YLu2ScO6 (R3)

YLu2ScO6 was built from YSc3O6 (R3; itself made from Sc2O3 by substitution) by replacing 66.7% of the Sc by Lu in an ordered pattern.

We optimised the atoms and lattice with plane-wave PBEsol in VASP, keeping the symmetry. We then ran the hybrid HSEsol (VASP) on the result.

Computing times, on virtual CPUs of a shared Intel Xeon server
Method | k-points | One run
PBEsol (VASP) | 6×6×6 | 5.2 min on 1 CPU
HSEsol (VASP) | 3×3×3 | 5.7 min on 8 CPUs
One run is the wall time to compute the 10-atom cell from scratch, at fixed geometry with those k-points, plus any analysis of its bands, orbitals and charges, which differs between methods.

Property | Method and value
Band gap (eV) | PBEsol gives 4.07, HSEsol gives 5.83
Formation energy (eV/atom) | PBEsol gives −3.552
Volume per atom (Å³) | PBEsol gives 14.04
Mean static permittivity | PBEsol gives 15.6
Harmonic-mean electron mass (m_e) | PBEsol gives 0.507
Harmonic-mean hole mass (m_e) | PBEsol gives 1.21
Long-wavelength refractive index | PBEsol gives 2.05

In PBEsol the gap is indirect; the valence edge is mainly O p and Lu f.

At 0 K, PBEsol finds no imaginary vibration at the zone centre. Its PBEsol energy of mixing from YSc3O6 and YLu3O6 in the R3 structure is +5 meV/atom.

{"space_group": "R3 (No. 146, hexagonal axes)", "abc_angstrom": [5.62, 5.62, 15.399], "angles": [90, 90, 120], "sites": [["O", "9b", 0.3319, 0.3639, 0.2617], ["O", "9b", 0.0588, 0.3627, 0.0698], ["Lu", "3a", 0, 0, 0.9954], ["Sc", "3a", 0, 0, 0.3039], ["Lu", "3a", 0, 0, 0.5009], ["Y", "3a", 0, 0, 0.7054]]}

Y has 6 O at 2.18 to 2.40 Å; Lu has 6 O at 2.21 to 2.23 Å; Sc has 6 O at 2.07 to 2.24 Å.